Relaxed structures: MnNi5Sb

In MnNi5Sb, one Mn atom in 4 was replaced by Fe or Re. All runs used one cell of 28 atoms, in which the atoms and the lattice relaxed.

MnNi5Sb (P4/mmm), spin-polarized, relaxed in PBEsol:
{"group": "P4/mmm", "cell": {"a": 3.521, "c": 7.155}, "sites": [["Mn", "1a", 0, 0, 0], ["Ni", "1c", 0.5, 0.5, 0], ["Ni", "4i", 0, 0.5, 0.2435], ["Sb", "1d", 0.5, 0.5, 0.5]]}

Fe substituting for Mn in MnNi5Sb (P4/mmm), 1 in 4, spin-polarized, relaxed in PBEsol:
{"group": "I4/mmm", "cell": {"a": 7.046, "c": 14.29}, "sites": [["Fe", "2a", 0, 0, 0], ["Mn", "2b", 0, 0, 0.5], ["Mn", "4c", 0, 0.5, 0], ["Ni", "8h", 0.2487, 0.2487, 0], ["Ni", "16n", 0, 0.2491, 0.1211], ["Ni", "16n", 0, 0.2503, 0.3785], ["Sb", "8f", 0.25, 0.25, 0.25]]}

Fe substituting for Mn in MnNi5Sb (P4/mmm), 1 in 4, spin-polarized, relaxed in r2SCAN:
{"group": "I4/mmm", "cell": {"a": 7.124, "c": 14.355}, "sites": [["Fe", "2a", 0, 0, 0], ["Mn", "2b", 0, 0, 0.5], ["Mn", "4c", 0, 0.5, 0], ["Ni", "8h", 0.2479, 0.2479, 0], ["Ni", "16n", 0, 0.2476, 0.1211], ["Ni", "16n", 0, 0.2502, 0.3779], ["Sb", "8f", 0.25, 0.25, 0.25]]}

Re substituting for Mn in MnNi5Sb (P4/mmm), 1 in 4, spin-polarized, relaxed in PBEsol:
{"group": "I4/mmm", "cell": {"a": 7.063, "c": 14.392}, "sites": [["Mn", "2b", 0, 0, 0.5], ["Mn", "4c", 0, 0.5, 0], ["Ni", "8h", 0.249, 0.249, 0], ["Ni", "16n", 0, 0.2497, 0.3784], ["Ni", "16n", 0, 0.2502, 0.1214], ["Re", "2a", 0, 0, 0], ["Sb", "8f", 0.25, 0.25, 0.25]]}

Re substituting for Mn in MnNi5Sb (P4/mmm), 1 in 4, spin-polarized, relaxed in r2SCAN:
{"group": "I4/mmm", "cell": {"a": 7.146, "c": 14.358}, "sites": [["Mn", "2b", 0, 0, 0.5], ["Mn", "4c", 0, 0.5, 0], ["Ni", "8h", 0.2476, 0.2476, 0], ["Ni", "16n", 0, 0.2488, 0.1223], ["Ni", "16n", 0, 0.2494, 0.3771], ["Re", "2a", 0, 0, 0], ["Sb", "8f", 0.25, 0.25, 0.25]]}
